La4Mn7CoGe4 (R3m)

La4Mn7CoGe4 was modelled from LaCo2Ge (R-3m; itself made from LaNi2Si by substitution) by replacing 87.5% of the Co by Mn in an ordered pattern.

Method
LDA: plane-wave DFT, gave the structure
PET-OMat-S: machine-learned potential, relaxed for itself
r2SCAN: meta-GGA DFT, at the LDA geometry

Computing times, on virtual CPUs of a shared Intel Xeon (Granite Rapids) server
Method | k-points | One run
LDA | 5×5×5 | 1.7 min on 8 CPUs
r2SCAN | 5×5×5 | 4.6 min on 4 CPUs
PET-OMat-S | n/a | under 1 s on 1 CPU
One run is the wall time to compute the 16-atom cell from scratch, at fixed geometry with those k-points, plus any analysis of its bands, orbitals and charges, which differs between methods.

The formation energy's elemental references include antiferromagnetic fcc Mn. The spins were started parallel, and another order may lie lower.

Structure
The crystal is trigonal (R3m). Its primitive cell in POSCAR format:
La4Mn7CoGe4
1.0
4.0947 -2.3641 4.9961
-4.0947 -2.3641 4.9961
0 -4.7281 -4.9961
Mn Co Ge La
7 1 4 4
Direct
0.1751 0.1751 0.8249
0.1873 0.6744 0.3256
0.6744 0.1873 0.3256
0.6744 0.6744 0.8127
0.3223 0.829 0.6777
0.3223 0.3223 0.171
0.829 0.3223 0.6777
0.8175 0.8175 0.1825
0.5058 0.9965 0.0035
0.4996 0.4996 0.5004
0.9965 0.9965 0.4942
0.9965 0.5058 0.0035
0.9973 0.9973 0.0027
0.0014 0.5003 0.4997
0.5003 0.0014 0.4997
0.5003 0.5003 0.9986

Stability
At 0 K, PET-OMat-S finds no imaginary vibration at the zone centre. Its LDA energy of mixing from LaCo2Ge and LaMn2Ge in the R-3m structure is +10 meV/atom.

Properties
Method | Formation energy (eV/atom) | Spin moment per atom (μB) | Volume per atom (Å³) | Bulk modulus (GPa)
LDA | −0.209 | 0.17 | 18.14 | n/a
PET-OMat-S | −0.204 | n/a | 19.44 | 84
r2SCAN | n/a | 0.78 | n/a | n/a

It has no band gap in LDA, and the states at the Fermi level are mainly Mn d.